Trigonal TiMoSSe3 from first principles

TiMoSSe3 was derived from WMoSSe3 (P3m1; itself made from WSe2 by substitution) by replacing W by Ti.

VASP relaxed the cell in rev-vdW-DF2, with PBE PAW potentials (S, Ti_sv, Se, Mo_sv), a 450 eV cutoff, Gaussian smearing of 0.1 eV.

Computing times, on virtual CPUs of a shared server
Method | k-points | One run
rev-vdW-DF2 (VASP) | 13×13×3 | not given
r2SCAN (GPAW) | 13×13×3 | 5.6 min on 2 CPUs
One run is the wall time to compute the 6-atom cell from scratch, at fixed geometry with those k-points, plus any analysis of its bands, orbitals and charges, which differs between methods.

The formation energy's elemental references include the S8 molecule.

Trigonal, P3m1 (No. 156), with a = 3.343 Å, c = 12.651 Å
S 1b (1/3, 2/3, 0.6247)
Se 1a (0, 0, 0.1217), 1a (0, 0, 0.3829), 1b (1/3, 2/3, 0.8754)
Mo 1a (0, 0, 0.7427)
Ti 1b (1/3, 2/3, 0.2526)

Ti has 6 Se at 2.54 Å; Mo has 3 S at 2.44 and 3 Se at 2.56 Å.

Property | rev-vdW-DF2
Formation energy (eV/atom) | −0.908
Volume per atom (Å³) | 20.40

It has no band gap in rev-vdW-DF2.